Crystal record: Hf2MnS4 (C2/m)

The starting structure is a calculated one from the Alexandria database (agm002237485).

Structure relaxed by r2SCAN in the program VASP. Relaxed separately: PBEsol (VASP) and the machine-learned potential SevenNet-l3i5.

Computing times, on virtual CPUs of a shared Intel Xeon server
Method | k-points | One run
r2SCAN (VASP) | 12×8×12 | not given
r2SCAN (GPAW) | 12×8×12 | 21 min on 8 CPUs
PBEsol (VASP) | 12×8×12 | not given
mTASK (VASP) | 12×8×12 | not given
r2SCAN-L (VASP) | 12×8×12 | not given
HSE06 (VASP) | 7×4×7 | not given
SevenNet-l3i5 | n/a | under 1 s on 1 CPU
PBEsol+DMFT (w2dynamics) | 10×6×10 | not given
One run is the wall time to compute the 7-atom cell from scratch, at fixed geometry with those k-points, plus any analysis of its bands, orbitals and charges, which differs between methods. DMFT's k-points and times are for primitive cells, which can have fewer atoms, and one run covers its bands and all the iterations of its loop.

r2SCAN tends to overstate a metal's moments. The formation energy's elemental references include antiferromagnetic fcc Mn and the S8 molecule. The density of states is a broadened average over interpolated bands, and can be 20% or more from the value at the Fermi level itself. The spins were started parallel, and another order may lie lower.

data_Hf2MnS4
_symmetry_space_group_name_H-M 'C2/m'
_symmetry_Int_Tables_number 12
_cell_length_a 13.585
_cell_length_b 3.568
_cell_length_c 6.178
_cell_angle_alpha 90
_cell_angle_beta 116.71
_cell_angle_gamma 90
loop_
_atom_site_label
_atom_site_fract_x
_atom_site_fract_y
_atom_site_fract_z
S1 0.1223 0 0.7929
S2 0.6265 0 0.2916
Mn1 0 0 0
Hf1 0.2542 0 0.246

At 0 K, SevenNet-l3i5 finds no imaginary vibration in a supercell of 56 atoms.

Property | r2SCAN | PBEsol | SevenNet-l3i5
Formation energy (eV/atom) | −1.587 | −1.368 | −1.330
Spin moment per atom (μB) | 0.58 | 0.52 | n/a
Volume per atom (Å³) | 19.11 | 17.85 | 18.71
Bulk modulus (GPa) | n/a | n/a | 83
Density of states at E_F (states/eV per atom) | 0.32 | 0.37 | n/a

It has no band gap in r2SCAN, and the states at the Fermi level are mainly Hf d. Dynamical mean-field theory (PBEsol+DMFT in w2dynamics; U = 6 eV and J = 0.76 eV on Mn d; a static U of 3 eV on S p) describes the paramagnet at 600 K. Such results depend on U and J, and some true Mott insulators stay metals. The paramagnet is a bad metal, in which d electrons of Mn scatter too strongly to form quasiparticles, so it has no mass enhancement. It has unscreened d moments of up to 3.9 μB.